Computed properties of CrCoCu (Imm2)

The starting structure is that of VNi2 (Immm), with Ni replaced by equal parts of Co and Cu and V replaced by Cr in one ordered arrangement.

Method
The geometry is from PBEsol (Quantum ESPRESSO, 45 Ry cutoff) under symmetry constraints. Values from the machine-learned potential MACE-MPA-0 follow a separate relaxation.

Computing times, on virtual CPUs of a shared server
Method | k-points | One run
PBEsol (Quantum ESPRESSO) | 15×15×15 | 2.1 min on 8 CPUs
MACE-MPA-0 | n/a | under 1 s on 1 CPU
One run is the wall time to compute the 3-atom cell from scratch, at fixed geometry with those k-points, plus any analysis of its bands, orbitals and charges, which differs between methods.

The density of states is a broadened average over interpolated bands, and can be 20% or more from the value at the Fermi level itself. The properties listed below are for a state with no moment on Co or Cr. The Fermi velocity is from interpolated bands, which at times puts it 10 to 20% too low.

Structure
The crystal is orthorhombic (Imm2). Its primitive cell in extended XYZ format, in Å:
3
Lattice="-2.479 0 0 0 3.4955 0 1.2395 -1.7478 -3.7012" pbc="T T T"
Cr -1.24 1.748 -3.666
Co 0 0 -2.495
Cu -1.24 1.748 -1.241

Properties
Property | PBEsol | MACE-MPA-0
Formation energy (eV/atom) | 0.178 | 0.228
Volume per atom (Å³) | 10.69 | 11.41
Bulk modulus (GPa) | n/a | 152
Density of states at E_F (states/eV per atom) | 0.94 | n/a
Mean Fermi velocity (10⁵ m/s) | 2.5 | n/a

It has no band gap in PBEsol, and the states at the Fermi level are mainly Cr d and Co d.

Stability
At 0 K, MACE-MPA-0 finds no imaginary vibration in a supercell of 48 atoms. In PBEsol it is unstable against its elements.